Orthorhombic Sn5S4Se from first principles

This crystal was modelled from Pb5S4Se (Immm; itself made from PbS by substitution) by replacing Pb by Sn.

Method
VASP relaxed the cell in PBE, with PBE PAW potentials (S, Se, Sn_d), a 500 eV cutoff, Gaussian smearing of 0.1 eV. That geometry also served for the hybrid HSE06@PBE (GPAW) and PBEsol (GPAW). A copy was also relaxed with the machine-learned potential MACE-MPA-0.

Computing times, on virtual CPUs of a shared server
Method | k-points | One run
PBE (VASP) | 6×6×6 | not given
PBEsol (GPAW) | 6×6×6 | 6.3 min on 8 CPUs
r2SCAN (VASP) | 6×6×6 | not given
HSE06@PBE (GPAW) | 3×3×3 | 13 min on 4 CPUs
MACE-MPA-0 | n/a | under 1 s on 1 CPU
One run is the wall time to compute the 10-atom cell from scratch, at fixed geometry with those k-points, plus any analysis of its bands, orbitals and charges, which differs between methods.

A machine-learned potential finds that this structure, once disturbed, distorts and gains at least 11 meV per atom. The HSE06@PBE k-mesh misses a band edge, which was reached by a step of 0.47 eV along the PBE bands. The formation energy's elemental references include the S8 molecule.

Properties
Property | Method and value
Band gap (eV) | HSE06@PBE gives 0.27, PBEsol gives 0.00
Formation energy (eV/atom) | PBE gives −0.405, MACE-MPA-0 gives −0.408
Volume per atom (Å³) | PBE gives 25.54, MACE-MPA-0 gives 25.69

Local-orbital LDA in the program CP2K disagrees on the volume per atom, giving 23.59 Å³.

Stability
At 0 K, MACE-MPA-0 finds it unstable, with imaginary vibration at the zone centre (down to 80i cm⁻¹).

Structure
data_Sn5S4Se
_symmetry_space_group_name_H-M 'Immm'
_symmetry_Int_Tables_number 71
_cell_length_a 4.162
_cell_length_b 5.897
_cell_length_c 20.812
_cell_angle_alpha 90
_cell_angle_beta 90
_cell_angle_gamma 90
loop_
_atom_site_label
_atom_site_fract_x
_atom_site_fract_y
_atom_site_fract_z
S1 0 0.5 0.2019
S2 0.5 0 0.1003
Se1 0 0.5 0
Sn1 0 0 0.199
Sn2 0 0 0.3957
Sn3 0 0 0